Relaxed structures: Co3NiSi4

In Co3NiSi4, a fraction x of the Ni atoms was replaced by Pd. Every composition used one cell of 16 atoms with 2 of these sites, and the atoms and the lattice relaxed.

Co6NiPdSi8 (R3), relaxed in PBEsol (VASP):
{"group": "R3", "cell": {"a": 6.271, "c": 15.517}, "sites": [["Co", "9b", 0.0951, 0.4009, 0.974], ["Co", "9b", 0.0964, 0.3986, 0.4753], ["Ni", "3a", 0, 0, 0.5731], ["Pd", "3a", 0, 0, 0.0735], ["Si", "3a", 0, 0, 0.4199], ["Si", "3a", 0, 0, 0.9167], ["Si", "9b", 0.0319, 0.7726, 0.6933], ["Si", "9b", 0.038, 0.7618, 0.1963]]}

Co6NiPdSi8 (R3), relaxed in LDA (SIESTA):
{"group": "R3", "cell": {"a": 6.228, "c": 15.424}, "sites": [["Co", "9b", 0.0954, 0.4008, 0.9739], ["Co", "9b", 0.0967, 0.3984, 0.4753], ["Ni", "3a", 0, 0, 0.5733], ["Pd", "3a", 0, 0, 0.0738], ["Si", "3a", 0, 0, 0.4199], ["Si", "3a", 0, 0, 0.9167], ["Si", "9b", 0.032, 0.7727, 0.6932], ["Si", "9b", 0.038, 0.7617, 0.1964]]}
